Trigonal Sr2CuGe from first principles

Sr2CuGe was derived from Sr2IrGe (R3m) by replacing Ir by Cu.

How was it computed?
Structure relaxed by r2SCAN in our DFT code. Relaxed separately: PBEsol (our DFT code) and the machine-learned potential MACE-MPA-0.

Computing times, on virtual CPUs of a shared AMD EPYC server
Method | k-points | One run
r2SCAN (our DFT code) | 9×9×9 | 79 s on 2 CPUs
PBEsol (our DFT code) | 9×9×9 | 1.7 min on 1 CPU
r2SCAN (our DFT code, second run) | 9×9×9 | 2.5 min on 1 CPU
MACE-MPA-0 | n/a | under 1 s on 1 CPU
One run is the wall time to compute the 4-atom cell from scratch, at fixed geometry with those k-points, plus any analysis of its bands, orbitals and charges, which differs between methods.

The density of states is a broadened average over interpolated bands, and can be 20% or more from the value at the Fermi level itself. The spins were started parallel, and another order may lie lower.

Where are the atoms?
Trigonal, R3m (No. 160, hexagonal axes), with a = 4.337 Å, c = 24.333 Å
Ge 3a (0, 0, 0.2493)
Sr 3a (0, 0, 0.9988), 3a (0, 0, 0.8336)
Cu 3a (0, 0, 0.5830)

What does the calculation predict?
Property | r2SCAN | PBEsol | MACE-MPA-0
Formation energy (eV/atom) | −0.423 | −0.374 | −0.393
Spin moment per atom (μB) | 0.10 | 0.07 | n/a
Volume per atom (Å³) | 33.03 | 31.72 | 33.13
Bulk modulus (GPa) | 22 | 22 | 24
Density of states at E_F (states/eV per atom) | 0.63 | 0.82 | n/a
Shear modulus (GPa) | 10 | 11 | 13
Debye temperature from elasticity (K) | 162 | 172 | 188
Highest phonon at Γ (cm⁻¹) | n/a | 191 | 151

It has no band gap in r2SCAN. With 12×12×12 k-points in place of 9×9×9, r2SCAN gives a spin moment per atom of 0.00 μB and a density of states at E_F of 0.69 states/eV per atom. In Quantum ESPRESSO, PBEsol gives a spin moment per atom of 0.00 μB (while in our DFT code it gives 0.07 μB). The hybrid HSE06 in our DFT code has no result, as its electronic state failed the program's own checks.

What is known of its stability?
At 0 K, PBEsol finds no imaginary vibration at the zone centre.